Relaxed structures: Ga2Al

In Ga2Al, every Al atom was replaced by Si, Zn or Ge. Each began in the structure of Ga2Al, and the atoms and the lattice relaxed within its symmetry.

Ga2Al (C2/m), relaxed in PBEsol (our DFT code) (doubtful):
{"group": "C2/m", "cell": {"a": 5.009, "b": 2.875, "c": 7.32, "beta": 103.57}, "sites": [["Al", "2a", 0, 0, 0], ["Ga", "4i", 0.0604, 0.5, 0.683]]}

Ga2Al (C2/m), relaxed in r2SCAN (our DFT code):
{"group": "C2/m", "cell": {"a": 5.018, "b": 2.91, "c": 7.203, "beta": 103.13}, "sites": [["Al", "2a", 0, 0, 0], ["Ga", "4i", 0.0615, 0.5, 0.6848]]}

Ga2Al (C2/m), relaxed in MS0 (VASP):
{"group": "C2/m", "cell": {"a": 4.977, "b": 2.898, "c": 7.303, "beta": 100.61}, "sites": [["Al", "2a", 0, 0, 0], ["Ga", "4i", 0.0865, 0.5, 0.6811]]}

Ga2Al (C2/m), relaxed in HSE06 (our DFT code):
{"group": "C2/m", "cell": {"a": 5.074, "b": 2.936, "c": 7.224, "beta": 103.09}, "sites": [["Al", "2a", 0, 0, 0], ["Ga", "4i", 0.0643, 0.5, 0.6847]]}

Ga2Al (C2/m), relaxed in HISS+SOC (our DFT code):
{"group": "C2/m", "cell": {"a": 5.04, "b": 2.926, "c": 7.158, "beta": 103.28}, "sites": [["Al", "2a", 0, 0, 0], ["Ga", "4i", 0.0629, 0.5, 0.6844]]}

Ga2Si (C2/m), unstable to distortion according to a learned potential, relaxed in PBEsol (our DFT code) (doubtful):
{"group": "C2/m", "cell": {"a": 5.057, "b": 2.722, "c": 7.625, "beta": 106.34}, "sites": [["Ga", "4i", 0.0897, 0.5, 0.6838], ["Si", "2a", 0, 0, 0]]}

Ga2Zn (C2/m), relaxed in PBEsol (our DFT code) (doubtful):
{"group": "C2/m", "cell": {"a": 4.883, "b": 2.786, "c": 7.441, "beta": 101.84}, "sites": [["Ga", "4i", 0.0593, 0.5, 0.6824], ["Zn", "2a", 0, 0, 0]]}

Ga2Zn (C2/m), relaxed in r2SCAN (our DFT code):
{"group": "C2/m", "cell": {"a": 4.912, "b": 2.784, "c": 7.465, "beta": 101.6}, "sites": [["Ga", "4i", 0.0562, 0.5, 0.6825], ["Zn", "2a", 0, 0, 0]]}

Ga2Zn (C2/m), relaxed in HSE06 (our DFT code):
{"group": "C2/m", "cell": {"a": 4.946, "b": 2.829, "c": 7.559, "beta": 101.0}, "sites": [["Ga", "4i", 0.0619, 0.5, 0.6811], ["Zn", "2a", 0, 0, 0]]}

Ga2Zn (C2/m), relaxed in HISS+SOC (our DFT code):
{"group": "C2/m", "cell": {"a": 4.917, "b": 2.806, "c": 7.501, "beta": 100.95}, "sites": [["Ga", "4i", 0.0605, 0.5, 0.6808], ["Zn", "2a", 0, 0, 0]]}

Ga2Ge (C2/m), relaxed in HSE06 (our DFT code) (doubtful: the cells may differ in a second way, such as a distortion that only some of them made, so their differences needn't come from the stated change):
{"group": "C2/m", "cell": {"a": 5.298, "b": 2.88, "c": 7.485, "beta": 100.73}, "sites": [["Ga", "4i", 0.1772, 0.5, 0.6666], ["Ge", "2a", 0, 0, 0]]}

Ga2Si (C2/m), held on the lattice of Ga2Al, relaxed in PBEsol (our DFT code) (doubtful):
{"group": "C2/m", "cell": {"a": 5.009, "b": 2.875, "c": 7.32, "beta": 103.57}, "sites": [["Ga", "4i", 0.0669, 0.5, 0.6884], ["Si", "2a", 0, 0, 0]]}

Ga2Si (C2/m), held on the lattice of Ga2Al, relaxed in HSE06 (our DFT code):
{"group": "C2/m", "cell": {"a": 5.076, "b": 2.933, "c": 7.224, "beta": 103.04}, "sites": [["Ga", "4i", 0.0645, 0.5, 0.6899], ["Si", "2a", 0, 0, 0]]}

Ga2Si (C2/m), held on the lattice of Ga2Al, relaxed in HISS+SOC (our DFT code):
{"group": "C2/m", "cell": {"a": 5.045, "b": 2.924, "c": 7.156, "beta": 103.28}, "sites": [["Ga", "4i", 0.0626, 0.5, 0.69], ["Si", "2a", 0, 0, 0]]}
